Relaxed structures: Na2SO4

In Na2SO4, every Na atom was replaced by Li or Ag. Each began in the structure of Na2SO4, and the atoms and the lattice relaxed within its symmetry.

Na2SO4 (Fddd), relaxed in PBEsol (VASP):
{"group": "Fddd", "origin": 2, "cell": {"a": 5.871, "b": 9.789, "c": 12.312}, "sites": [["Na", "16f", 0.125, 0.3099, 0.125], ["O", "32h", 0.0214, 0.2852, 0.9433], ["S", "8b", 0.125, 0.125, 0.625]]}

Li2SO4 (Fddd), relaxed in PBEsol (VASP):
{"group": "Fddd", "origin": 2, "cell": {"a": 5.585, "b": 9.231, "c": 10.857}, "sites": [["Li", "16f", 0.125, 0.3158, 0.125], ["O", "32h", 0.0271, 0.2784, 0.9519], ["S", "8b", 0.125, 0.125, 0.625]]}

Li2SO4 (Fddd), relaxed in r2SCAN (our DFT code):
{"group": "Fddd", "origin": 2, "cell": {"a": 5.592, "b": 9.247, "c": 10.851}, "sites": [["Li", "16f", 0.125, 0.3153, 0.125], ["O", "32h", 0.0265, 0.279, 0.9516], ["S", "8b", 0.125, 0.125, 0.625]]}

Ag2SO4 (Fddd), relaxed in PBEsol (VASP) (doubtful: the result may have an error that comes from the set-up or the analysis):
{"group": "Fddd", "origin": 2, "cell": {"a": 5.455, "b": 11.319, "c": 12.221}, "sites": [["Ag", "16f", 0.125, 0.328, 0.125], ["O", "32h", 0.0302, 0.2974, 0.9457], ["S", "8b", 0.125, 0.125, 0.625]]}

Ag2SO4 (Fddd), held on the lattice of Na2SO4, relaxed in PBEsol (VASP) (doubtful):
{"group": "Fddd", "origin": 2, "cell": {"a": 5.873, "b": 9.796, "c": 12.308}, "sites": [["Ag", "16f", 0.125, 0.2936, 0.125], ["O", "32h", 0.0196, 0.2854, 0.9446], ["S", "8b", 0.125, 0.125, 0.625]]}

Ag2SO4 (Fddd), held on the lattice of Na2SO4, relaxed in r2SCAN (our DFT code):
{"group": "Fddd", "origin": 2, "cell": {"a": 5.856, "b": 9.728, "c": 12.273}, "sites": [["Ag", "16f", 0.125, 0.2928, 0.125], ["O", "32h", 0.0185, 0.2853, 0.9443], ["S", "8b", 0.125, 0.125, 0.625]]}
